Relaxed structures: NbW2MoS8

In NbW2MoS8, every S atom was replaced by O, Se or Te. Each began in the structure of NbW2MoS8, and the atoms and the lattice relaxed within its symmetry.

NbW2MoSe8 (P-6m2), relaxed in r2SCAN+rVV10:
{"group": "P-6m2", "cell": {"a": 3.341, "c": 26.097}, "sites": [["Mo", "1a", 0, 0, 0], ["Nb", "1b", 0, 0, 0.5], ["Se", "2g", 0, 0, 0.1864], ["Se", "2g", 0, 0, 0.3128], ["Se", "2h", "1/3", "2/3", 0.063], ["Se", "2h", "1/3", "2/3", 0.4347], ["W", "2h", "1/3", "2/3", 0.2496]]}

NbW2MoSe8 (P-6m2), relaxed in rVV10:
{"group": "P-6m2", "cell": {"a": 3.391, "c": 26.183}, "sites": [["Mo", "1a", 0, 0, 0], ["Nb", "1b", 0, 0, 0.5], ["Se", "2g", 0, 0, 0.1852], ["Se", "2g", 0, 0, 0.3137], ["Se", "2h", "1/3", "2/3", 0.064], ["Se", "2h", "1/3", "2/3", 0.4338], ["W", "2h", "1/3", "2/3", 0.2495]]}

NbW2MoTe8 (P-6m2), relaxed in rVV10:
{"group": "P-6m2", "cell": {"a": 3.63, "c": 28.382}, "sites": [["Mo", "1a", 0, 0, 0], ["Nb", "1b", 0, 0, 0.5], ["Te", "2g", 0, 0, 0.1854], ["Te", "2g", 0, 0, 0.3135], ["Te", "2h", "1/3", "2/3", 0.0639], ["Te", "2h", "1/3", "2/3", 0.4333], ["W", "2h", "1/3", "2/3", 0.2495]]}

NbW2MoSe8 (P-6m2), held on the lattice of NbW2MoS8, relaxed in r2SCAN+rVV10:
{"group": "P-6m2", "cell": {"a": 3.212, "c": 24.764}, "sites": [["Mo", "1a", 0, 0, 0], ["Nb", "1b", 0, 0, 0.5], ["Se", "2g", 0, 0, 0.1816], ["Se", "2g", 0, 0, 0.3174], ["Se", "2h", "1/3", "2/3", 0.0675], ["Se", "2h", "1/3", "2/3", 0.43], ["W", "2h", "1/3", "2/3", 0.2495]]}

NbW2MoSe8 (P-6m2), held on the lattice of NbW2MoS8, relaxed in rVV10:
{"group": "P-6m2", "cell": {"a": 3.253, "c": 24.771}, "sites": [["Mo", "1a", 0, 0, 0], ["Nb", "1b", 0, 0, 0.5], ["Se", "2g", 0, 0, 0.1803], ["Se", "2g", 0, 0, 0.3184], ["Se", "2h", "1/3", "2/3", 0.0685], ["Se", "2h", "1/3", "2/3", 0.4291], ["W", "2h", "1/3", "2/3", 0.2494]]}
